Relaxed structures: SiC

A uniaxial stress strained SiC along [0001]. Positive strain is tensile. The atoms and the rest of the lattice relaxed, so that the only stress is the imposed one.

SiC (P3m1), +1.5% uniaxial strain along [0001], relaxed in PBEsol (VASP):
{"group": "P3m1", "cell": {"a": 3.076, "c": 48.592}, "sites": [["C", "1a", 0, 0, 0.1974], ["C", "1a", 0, 0, 0.3553], ["C", "1a", 0, 0, 0.5657], ["C", "1a", 0, 0, 0.6709], ["C", "1a", 0, 0, 0.7762], ["C", "1a", 0, 0, 0.9868], ["C", "1b", "1/3", "2/3", 0.0394], ["C", "1b", "1/3", "2/3", 0.1446], ["C", "1b", "1/3", "2/3", 0.2499], ["C", "1b", "1/3", "2/3", 0.4606], ["C", "1b", "1/3", "2/3", 0.6184], ["C", "1b", "1/3", "2/3", 0.8288], ["C", "1b", "1/3", "2/3", 0.9341], ["C", "1c", "2/3", "1/3", 0.0921], ["C", "1c", "2/3", "1/3", 0.3025], ["C", "1c", "2/3", "1/3", 0.4078], ["C", "1c", "2/3", "1/3", 0.5131], ["C", "1c", "2/3", "1/3", 0.7237], ["C", "1c", "2/3", "1/3", 0.8816], ["Si", "1a", 0, 0, 0.158], ["Si", "1a", 0, 0, 0.3158], ["Si", "1a", 0, 0, 0.5263], ["Si", "1a", 0, 0, 0.6316], ["Si", "1a", 0, 0, 0.7369], ["Si", "1a", 0, 0, 0.9474], ["Si", "1b", "1/3", "2/3", 0.0001], ["Si", "1b", "1/3", "2/3", 0.1053], ["Si", "1b", "1/3", "2/3", 0.2106], ["Si", "1b", "1/3", "2/3", 0.4211], ["Si", "1b", "1/3", "2/3", 0.579], ["Si", "1b", "1/3", "2/3", 0.7895], ["Si", "1b", "1/3", "2/3", 0.8948], ["Si", "1c", "2/3", "1/3", 0.0527], ["Si", "1c", "2/3", "1/3", 0.2632], ["Si", "1c", "2/3", "1/3", 0.3685], ["Si", "1c", "2/3", "1/3", 0.4738], ["Si", "1c", "2/3", "1/3", 0.6843], ["Si", "1c", "2/3", "1/3", 0.8421]]}

SiC (P3m1), +4.5% uniaxial strain along [0001], relaxed in PBEsol (VASP):
{"group": "P3m1", "cell": {"a": 3.07, "c": 50.029}, "sites": [["C", "1a", 0, 0, 0.1973], ["C", "1a", 0, 0, 0.3552], ["C", "1a", 0, 0, 0.5656], ["C", "1a", 0, 0, 0.6708], ["C", "1a", 0, 0, 0.7761], ["C", "1a", 0, 0, 0.9867], ["C", "1b", "1/3", "2/3", 0.0393], ["C", "1b", "1/3", "2/3", 0.1446], ["C", "1b", "1/3", "2/3", 0.2498], ["C", "1b", "1/3", "2/3", 0.4604], ["C", "1b", "1/3", "2/3", 0.6183], ["C", "1b", "1/3", "2/3", 0.8287], ["C", "1b", "1/3", "2/3", 0.934], ["C", "1c", "2/3", "1/3", 0.092], ["C", "1c", "2/3", "1/3", 0.3024], ["C", "1c", "2/3", "1/3", 0.4077], ["C", "1c", "2/3", "1/3", 0.513], ["C", "1c", "2/3", "1/3", 0.7236], ["C", "1c", "2/3", "1/3", 0.8815], ["Si", "1a", 0, 0, 0.1581], ["Si", "1a", 0, 0, 0.3159], ["Si", "1a", 0, 0, 0.5264], ["Si", "1a", 0, 0, 0.6317], ["Si", "1a", 0, 0, 0.737], ["Si", "1a", 0, 0, 0.9475], ["Si", "1b", "1/3", "2/3", 0.0002], ["Si", "1b", "1/3", "2/3", 0.1055], ["Si", "1b", "1/3", "2/3", 0.2107], ["Si", "1b", "1/3", "2/3", 0.4212], ["Si", "1b", "1/3", "2/3", 0.5791], ["Si", "1b", "1/3", "2/3", 0.7896], ["Si", "1b", "1/3", "2/3", 0.8949], ["Si", "1c", "2/3", "1/3", 0.0528], ["Si", "1c", "2/3", "1/3", 0.2633], ["Si", "1c", "2/3", "1/3", 0.3686], ["Si", "1c", "2/3", "1/3", 0.4739], ["Si", "1c", "2/3", "1/3", 0.6844], ["Si", "1c", "2/3", "1/3", 0.8422]]}

SiC (P3m1), +4.5% uniaxial strain along [0001], other dimensions held, relaxed in PBEsol (VASP):
{"group": "P3m1", "cell": {"a": 3.08, "c": 50.029}, "sites": [["C", "1a", 0, 0, 0.1973], ["C", "1a", 0, 0, 0.3552], ["C", "1a", 0, 0, 0.5656], ["C", "1a", 0, 0, 0.6709], ["C", "1a", 0, 0, 0.7762], ["C", "1a", 0, 0, 0.9868], ["C", "1b", "1/3", "2/3", 0.0393], ["C", "1b", "1/3", "2/3", 0.1446], ["C", "1b", "1/3", "2/3", 0.2499], ["C", "1b", "1/3", "2/3", 0.4605], ["C", "1b", "1/3", "2/3", 0.6183], ["C", "1b", "1/3", "2/3", 0.8287], ["C", "1b", "1/3", "2/3", 0.934], ["C", "1c", "2/3", "1/3", 0.092], ["C", "1c", "2/3", "1/3", 0.3024], ["C", "1c", "2/3", "1/3", 0.4077], ["C", "1c", "2/3", "1/3", 0.513], ["C", "1c", "2/3", "1/3", 0.7236], ["C", "1c", "2/3", "1/3", 0.8815], ["Si", "1a", 0, 0, 0.158], ["Si", "1a", 0, 0, 0.3159], ["Si", "1a", 0, 0, 0.5264], ["Si", "1a", 0, 0, 0.6317], ["Si", "1a", 0, 0, 0.737], ["Si", "1a", 0, 0, 0.9475], ["Si", "1b", "1/3", "2/3", 0.0002], ["Si", "1b", "1/3", "2/3", 0.1054], ["Si", "1b", "1/3", "2/3", 0.2107], ["Si", "1b", "1/3", "2/3", 0.4212], ["Si", "1b", "1/3", "2/3", 0.5791], ["Si", "1b", "1/3", "2/3", 0.7896], ["Si", "1b", "1/3", "2/3", 0.8949], ["Si", "1c", "2/3", "1/3", 0.0528], ["Si", "1c", "2/3", "1/3", 0.2633], ["Si", "1c", "2/3", "1/3", 0.3686], ["Si", "1c", "2/3", "1/3", 0.4739], ["Si", "1c", "2/3", "1/3", 0.6843], ["Si", "1c", "2/3", "1/3", 0.8422]]}
